Computed properties of Ru3RhCo5 (Fmm2)

Ru3RhCo5 was built from Rh4Ni5 (I4/mmm) by replacing Ni by Co, then replacing 75% of the Rh by Ru in an ordered pattern.

Structure relaxed by r2SCAN in the program VASP. Relaxed separately: PBEsol (VASP).

Computing times, on virtual CPUs of a shared Intel Xeon server
Method | k-points | One run
r2SCAN (VASP) | 9×9×9 | not given
PBEsol (VASP) | 9×9×9 | not given
PBEsol+DMFT (w2dynamics) | 10×10×10 | 18 min on 16 CPUs
One run is the wall time to compute the 9-atom cell from scratch, at fixed geometry with those k-points, plus any analysis of its bands, orbitals and charges, which differs between methods. DMFT's k-points and times are for primitive cells, which can have fewer atoms, and one run covers its bands and all the iterations of its loop.

r2SCAN tends to overstate a metal's moments. The density of states is a broadened average over interpolated bands, and can be 20% or more from the value at the Fermi level itself. The spins were started parallel, and another order may lie lower.

The crystal is orthorhombic (Fmm2). Its primitive cell in POSCAR format:
Ru3RhCo5
1.0
-3.9123 3.9123 1.8041
3.9123 -3.9123 1.8041
3.925 3.925 -1.8041
Co Ru Rh
5 3 1
Direct
0.0008 0.0008 0.0016
0.0001 0.3426 0.3426
0.9988 0.6569 0.6557
0.3426 0.0001 0.3426
0.6569 0.9988 0.6557
0.3375 0.3375 0.675
0.3291 0.6674 0.9965
0.6674 0.3291 0.9965
0.6669 0.6669 0.3338

Formation energy (eV/atom): r2SCAN gives 0.151, PBEsol gives 0.115
Spin moment per atom (μB): r2SCAN gives 1.23, PBEsol gives 0.01
Volume per atom (Å³): r2SCAN gives 12.31, PBEsol gives 11.54
Density of states within 0.4 eV of E_F (states/eV per atom): r2SCAN gives 1.13, PBEsol gives 1.41

It has no band gap in r2SCAN, and the states at the Fermi level are mainly Co d and Ru d. The machine-learned potential SevenNet-l3i5 has no result, as it relaxes the crystal to another structure. Dynamical mean-field theory (PBEsol+DMFT in w2dynamics; U = 7.3 eV and J = 0.88 eV on Co d; U = 4.5 eV and J = 0.67 eV on Rh d; U = 4.7 eV and J = 0.62 eV on Ru d) describes the paramagnet at 600 K. Such results depend on U and J. The paramagnet is a Fermi liquid. It has a mass enhancement of 1.9 and unscreened d moments of up to 0.8 μB.

In r2SCAN it is unstable against its elements.